Relaxed structures: Pt5Tl

In Pt5Tl, every Pt atom was replaced by Ni, Pd, Ir or Au. Each began in the structure of Pt5Tl, and the atoms and the lattice relaxed within its symmetry.

Pt5Tl (Cmmm), relaxed in LDA (VASP):
{"group": "Cmmm", "cell": {"a": 4.03, "b": 11.89, "c": 3.941}, "sites": [["Pt", "2a", 0, 0, 0], ["Pt", "4i", 0, 0.3286, 0], ["Pt", "4j", 0, 0.1674, 0.5], ["Tl", "2c", 0, 0.5, 0.5]]}

Pt5Tl (Cmmm), relaxed in HISS (our DFT code):
{"group": "Cmmm", "cell": {"a": 4.15, "b": 12.22, "c": 3.78}, "sites": [["Pt", "2a", 0, 0, 0], ["Pt", "4i", 0, 0.3276, 0], ["Pt", "4j", 0, 0.1644, 0.5], ["Tl", "2c", 0, 0.5, 0.5]]}

Pt5Tl (Cmmm), relaxed in HSE06 (our DFT code):
{"group": "Cmmm", "cell": {"a": 4.132, "b": 12.183, "c": 3.843}, "sites": [["Pt", "2a", 0, 0, 0], ["Pt", "4i", 0, 0.3276, 0], ["Pt", "4j", 0, 0.1653, 0.5], ["Tl", "2c", 0, 0.5, 0.5]]}

Pt5Tl (Cmmm), relaxed in BLYP (SIESTA):
{"group": "Cmmm", "cell": {"a": 4.237, "b": 12.412, "c": 4.073}, "sites": [["Pt", "2a", 0, 0, 0], ["Pt", "4i", 0, 0.3273, 0], ["Pt", "4j", 0, 0.1675, 0.5], ["Tl", "2c", 0, 0.5, 0.5]]}

Ni5Tl (Cmmm), spin-polarized, relaxed in PBEsol (our DFT code):
{"group": "Cmmm", "cell": {"a": 3.667, "b": 10.83, "c": 3.645}, "sites": [["Ni", "2a", 0, 0, 0], ["Ni", "4i", 0, 0.3225, 0], ["Ni", "4j", 0, 0.1757, 0.5], ["Tl", "2c", 0, 0.5, 0.5]]}

Ni5Tl (Cmmm), spin-polarized, relaxed in BLYP (SIESTA):
{"group": "Cmmm", "cell": {"a": 3.79, "b": 11.217, "c": 3.767}, "sites": [["Ni", "2a", 0, 0, 0], ["Ni", "4i", 0, 0.3203, 0], ["Ni", "4j", 0, 0.1782, 0.5], ["Tl", "2c", 0, 0.5, 0.5]]}

Pd5Tl (Cmmm), relaxed in PBEsol (our DFT code):
{"group": "Cmmm", "cell": {"a": 3.955, "b": 11.758, "c": 4.013}, "sites": [["Pd", "2a", 0, 0, 0], ["Pd", "4i", 0, 0.3302, 0], ["Pd", "4j", 0, 0.1696, 0.5], ["Tl", "2c", 0, 0.5, 0.5]]}

Pd5Tl (Cmmm), relaxed in HISS (our DFT code):
{"group": "Cmmm", "cell": {"a": 3.994, "b": 11.468, "c": 4.172}, "sites": [["Pd", "2a", 0, 0, 0], ["Pd", "4i", 0, 0.3321, 0], ["Pd", "4j", 0, 0.1678, 0.5], ["Tl", "2c", 0, 0.5, 0.5]]}

Pd5Tl (Cmmm), relaxed in HSE06 (our DFT code):
{"group": "Cmmm", "cell": {"a": 3.994, "b": 11.547, "c": 4.154}, "sites": [["Pd", "2a", 0, 0, 0], ["Pd", "4i", 0, 0.3314, 0], ["Pd", "4j", 0, 0.1685, 0.5], ["Tl", "2c", 0, 0.5, 0.5]]}

Pd5Tl (Cmmm), relaxed in BLYP (SIESTA):
{"group": "Cmmm", "cell": {"a": 4.159, "b": 12.14, "c": 4.211}, "sites": [["Pd", "2a", 0, 0, 0], ["Pd", "4i", 0, 0.3295, 0], ["Pd", "4j", 0, 0.1702, 0.5], ["Tl", "2c", 0, 0.5, 0.5]]}

Ir5Tl (Cmmm), relaxed in PBEsol (our DFT code):
{"group": "Cmmm", "cell": {"a": 3.916, "b": 11.955, "c": 3.894}, "sites": [["Ir", "2a", 0, 0, 0], ["Ir", "4i", 0, 0.326, 0], ["Ir", "4j", 0, 0.1756, 0.5], ["Tl", "2c", 0, 0.5, 0.5]]}

Ir5Tl (Cmmm), relaxed in HISS (our DFT code):
{"group": "Cmmm", "cell": {"a": 3.907, "b": 11.85, "c": 3.886}, "sites": [["Ir", "2a", 0, 0, 0], ["Ir", "4i", 0, 0.3266, 0], ["Ir", "4j", 0, 0.1756, 0.5], ["Tl", "2c", 0, 0.5, 0.5]]}

Ir5Tl (Cmmm), relaxed in HSE06 (our DFT code):
{"group": "Cmmm", "cell": {"a": 3.917, "b": 11.922, "c": 3.897}, "sites": [["Ir", "2a", 0, 0, 0], ["Ir", "4i", 0, 0.3262, 0], ["Ir", "4j", 0, 0.1757, 0.5], ["Tl", "2c", 0, 0.5, 0.5]]}

Ir5Tl (Cmmm), relaxed in BLYP (SIESTA):
{"group": "Cmmm", "cell": {"a": 4.038, "b": 12.318, "c": 4.019}, "sites": [["Ir", "2a", 0, 0, 0], ["Ir", "4i", 0, 0.325, 0], ["Ir", "4j", 0, 0.1759, 0.5], ["Tl", "2c", 0, 0.5, 0.5]]}

Au5Tl (Cmmm), relaxed in PBEsol (our DFT code):
{"group": "Cmmm", "cell": {"a": 4.127, "b": 12.721, "c": 4.138}, "sites": [["Au", "2a", 0, 0, 0], ["Au", "4i", 0, 0.3276, 0], ["Au", "4j", 0, 0.1681, 0.5], ["Tl", "2c", 0, 0.5, 0.5]]}

Au5Tl (Cmmm), relaxed in LDA (VASP):
{"group": "Cmmm", "cell": {"a": 4.087, "b": 12.608, "c": 4.116}, "sites": [["Au", "2a", 0, 0, 0], ["Au", "4i", 0, 0.3279, 0], ["Au", "4j", 0, 0.1679, 0.5], ["Tl", "2c", 0, 0.5, 0.5]]}

Au5Tl (Cmmm), relaxed in HISS (our DFT code):
{"group": "Cmmm", "cell": {"a": 4.176, "b": 12.499, "c": 4.265}, "sites": [["Au", "2a", 0, 0, 0], ["Au", "4i", 0, 0.3286, 0], ["Au", "4j", 0, 0.168, 0.5], ["Tl", "2c", 0, 0.5, 0.5]]}

Au5Tl (Cmmm), relaxed in HSE06 (our DFT code):
{"group": "Cmmm", "cell": {"a": 4.187, "b": 12.544, "c": 4.268}, "sites": [["Au", "2a", 0, 0, 0], ["Au", "4i", 0, 0.3282, 0], ["Au", "4j", 0, 0.1683, 0.5], ["Tl", "2c", 0, 0.5, 0.5]]}

Au5Tl (Cmmm), relaxed in BLYP (SIESTA):
{"group": "Cmmm", "cell": {"a": 4.358, "b": 13.328, "c": 4.242}, "sites": [["Au", "2a", 0, 0, 0], ["Au", "4i", 0, 0.3268, 0], ["Au", "4j", 0, 0.1711, 0.5], ["Tl", "2c", 0, 0.5, 0.5]]}

Ir5Tl (Cmmm), held on the lattice of Pt5Tl, relaxed in r2SCAN (our DFT code):
{"group": "Cmmm", "cell": {"a": 4.095, "b": 12.028, "c": 3.963}, "sites": [["Ir", "2a", 0, 0, 0], ["Ir", "4i", 0, 0.3248, 0], ["Ir", "4j", 0, 0.177, 0.5], ["Tl", "2c", 0, 0.5, 0.5]]}

Ir5Tl (Cmmm), held on the lattice of Pt5Tl, relaxed in PBEsol (our DFT code):
{"group": "Cmmm", "cell": {"a": 4.05, "b": 11.958, "c": 3.955}, "sites": [["Ir", "2a", 0, 0, 0], ["Ir", "4i", 0, 0.325, 0], ["Ir", "4j", 0, 0.1765, 0.5], ["Tl", "2c", 0, 0.5, 0.5]]}

Ir5Tl (Cmmm), held on the lattice of Pt5Tl, relaxed in HISS (our DFT code):
{"group": "Cmmm", "cell": {"a": 4.15, "b": 12.219, "c": 3.78}, "sites": [["Ir", "2a", 0, 0, 0], ["Ir", "4i", 0, 0.3262, 0], ["Ir", "4j", 0, 0.1779, 0.5], ["Tl", "2c", 0, 0.5, 0.5]]}

Ir5Tl (Cmmm), held on the lattice of Pt5Tl, relaxed in HSE06 (our DFT code):
{"group": "Cmmm", "cell": {"a": 4.132, "b": 12.177, "c": 3.844}, "sites": [["Ir", "2a", 0, 0, 0], ["Ir", "4i", 0, 0.3252, 0], ["Ir", "4j", 0, 0.1776, 0.5], ["Tl", "2c", 0, 0.5, 0.5]]}

Ir5Tl (Cmmm), held on the lattice of Pt5Tl, relaxed in BLYP (SIESTA):
{"group": "Cmmm", "cell": {"a": 4.237, "b": 12.413, "c": 4.073}, "sites": [["Ir", "2a", 0, 0, 0], ["Ir", "4i", 0, 0.3234, 0], ["Ir", "4j", 0, 0.1775, 0.5], ["Tl", "2c", 0, 0.5, 0.5]]}
